Relaxed structures: TiAl3

In TiAl3, one Ti atom in 16 was replaced by Ag or In. All runs used one cell of 64 atoms, in which the atoms and the lattice relaxed.

TiAl3 (I4/mmm), relaxed in HSE12s:
{"group": "I4/mmm", "cell": {"a": 3.816, "c": 8.577}, "sites": [["Al", "2b", 0, 0, 0.5], ["Al", "4d", 0, 0.5, 0.25], ["Ti", "2a", 0, 0, 0]]}

Ag substituting for Ti in TiAl3 (I4/mmm), 1 in 16, relaxed in r2SCAN:
{"group": "I4/mmm", "cell": {"a": 10.854, "c": 17.045}, "sites": [["Ag", "2a", 0, 0, 0], ["Al", "4d", 0, 0.5, 0.25], ["Al", "4e", 0, 0, 0.2485], ["Al", "8f", 0.25, 0.25, 0.25], ["Al", "8i", 0, 0.2508, 0], ["Al", "8j", 0, 0.2498, 0.5], ["Al", "16m", 0.1249, 0.1249, 0.3747], ["Al", "16m", 0.1292, 0.1292, 0.127], ["Al", "32o", 0.1244, 0.3747, 0.3752], ["Ti", "2b", 0, 0, 0.5], ["Ti", "4c", 0, 0.5, 0], ["Ti", "8h", 0.2486, 0.2486, 0.5], ["Ti", "16n", 0, 0.2488, 0.2488]]}

Ag substituting for Ti in TiAl3 (I4/mmm), 1 in 16, relaxed in PBEsol:
{"group": "I4/mmm", "cell": {"a": 10.832, "c": 17.026}, "sites": [["Ag", "2a", 0, 0, 0], ["Al", "4d", 0, 0.5, 0.25], ["Al", "4e", 0, 0, 0.2485], ["Al", "8f", 0.25, 0.25, 0.25], ["Al", "8i", 0, 0.2506, 0], ["Al", "8j", 0, 0.2498, 0.5], ["Al", "16m", 0.1248, 0.1248, 0.3746], ["Al", "16m", 0.129, 0.129, 0.1271], ["Al", "32o", 0.1244, 0.3746, 0.3752], ["Ti", "2b", 0, 0, 0.5], ["Ti", "4c", 0, 0.5, 0], ["Ti", "8h", 0.2485, 0.2485, 0.5], ["Ti", "16n", 0, 0.2488, 0.2488]]}

Ag substituting for Ti in TiAl3 (I4/mmm), 1 in 16, relaxed in HSE06:
{"group": "I4/mmm", "cell": {"a": 10.842, "c": 17.112}, "sites": [["Ag", "2a", 0, 0, 0], ["Al", "4d", 0, 0.5, 0.25], ["Al", "4e", 0, 0, 0.2479], ["Al", "8f", 0.25, 0.25, 0.25], ["Al", "8i", 0, 0.2511, 0], ["Al", "8j", 0, 0.2499, 0.5], ["Al", "16m", 0.1249, 0.1249, 0.3747], ["Al", "16m", 0.1299, 0.1299, 0.1274], ["Al", "32o", 0.1243, 0.3747, 0.3751], ["Ti", "2b", 0, 0, 0.5], ["Ti", "4c", 0, 0.5, 0], ["Ti", "8h", 0.249, 0.249, 0.5], ["Ti", "16n", 0, 0.2487, 0.2488]]}

Ag substituting for Ti in TiAl3 (I4/mmm), 1 in 16, relaxed in HSE12s:
{"group": "I4/mmm", "cell": {"a": 10.835, "c": 17.089}, "sites": [["Ag", "2a", 0, 0, 0], ["Al", "4d", 0, 0.5, 0.25], ["Al", "4e", 0, 0, 0.2478], ["Al", "8f", 0.25, 0.25, 0.25], ["Al", "8i", 0, 0.2513, 0], ["Al", "8j", 0, 0.2499, 0.5], ["Al", "16m", 0.125, 0.125, 0.3747], ["Al", "16m", 0.1299, 0.1299, 0.1274], ["Al", "32o", 0.1243, 0.3747, 0.3751], ["Ti", "2b", 0, 0, 0.5], ["Ti", "4c", 0, 0.5, 0], ["Ti", "8h", 0.2491, 0.2491, 0.5], ["Ti", "16n", 0, 0.2487, 0.2488]]}

In substituting for Ti in TiAl3 (I4/mmm), 1 in 16, relaxed in r2SCAN:
{"group": "I4/mmm", "cell": {"a": 10.899, "c": 17.026}, "sites": [["Al", "4d", 0, 0.5, 0.25], ["Al", "4e", 0, 0, 0.2479], ["Al", "8f", 0.25, 0.25, 0.25], ["Al", "8i", 0, 0.2582, 0], ["Al", "8j", 0, 0.2498, 0.5], ["Al", "16m", 0.1248, 0.1248, 0.3745], ["Al", "16m", 0.1305, 0.1305, 0.127], ["Al", "32o", 0.1237, 0.3745, 0.3749], ["In", "2a", 0, 0, 0], ["Ti", "2b", 0, 0, 0.5], ["Ti", "4c", 0, 0.5, 0], ["Ti", "8h", 0.2484, 0.2484, 0.5], ["Ti", "16n", 0, 0.2483, 0.2484]]}

In substituting for Ti in TiAl3 (I4/mmm), 1 in 16, relaxed in PBEsol:
{"group": "I4/mmm", "cell": {"a": 10.88, "c": 17.007}, "sites": [["Al", "4d", 0, 0.5, 0.25], ["Al", "4e", 0, 0, 0.2479], ["Al", "8f", 0.25, 0.25, 0.25], ["Al", "8i", 0, 0.2582, 0], ["Al", "8j", 0, 0.2497, 0.5], ["Al", "16m", 0.1247, 0.1247, 0.3745], ["Al", "16m", 0.1306, 0.1306, 0.1271], ["Al", "32o", 0.1236, 0.3745, 0.3749], ["In", "2a", 0, 0, 0], ["Ti", "2b", 0, 0, 0.5], ["Ti", "4c", 0, 0.5, 0], ["Ti", "8h", 0.2483, 0.2483, 0.5], ["Ti", "16n", 0, 0.2484, 0.2484]]}

In substituting for Ti in TiAl3 (I4/mmm), 1 in 16, relaxed in HSE06:
{"group": "I4/mmm", "cell": {"a": 10.888, "c": 17.092}, "sites": [["Al", "4d", 0, 0.5, 0.25], ["Al", "4e", 0, 0, 0.2472], ["Al", "8f", 0.25, 0.25, 0.25], ["Al", "8i", 0, 0.2594, 0], ["Al", "8j", 0, 0.2497, 0.5], ["Al", "16m", 0.1249, 0.1249, 0.3744], ["Al", "16m", 0.131, 0.131, 0.1272], ["Al", "32o", 0.1237, 0.3745, 0.3748], ["In", "2a", 0, 0, 0], ["Ti", "2b", 0, 0, 0.5], ["Ti", "4c", 0, 0.5, 0], ["Ti", "8h", 0.2487, 0.2487, 0.5], ["Ti", "16n", 0, 0.2482, 0.2484]]}

In substituting for Ti in TiAl3 (I4/mmm), 1 in 16, relaxed in HSE12s:
{"group": "I4/mmm", "cell": {"a": 10.879, "c": 17.071}, "sites": [["Al", "4d", 0, 0.5, 0.25], ["Al", "4e", 0, 0, 0.2472], ["Al", "8f", 0.25, 0.25, 0.25], ["Al", "8i", 0, 0.2595, 0], ["Al", "8j", 0, 0.2497, 0.5], ["Al", "16m", 0.1249, 0.1249, 0.3745], ["Al", "16m", 0.131, 0.131, 0.1273], ["Al", "32o", 0.1238, 0.3745, 0.3747], ["In", "2a", 0, 0, 0], ["Ti", "2b", 0, 0, 0.5], ["Ti", "4c", 0, 0.5, 0], ["Ti", "8h", 0.2488, 0.2488, 0.5], ["Ti", "16n", 0, 0.2482, 0.2484]]}
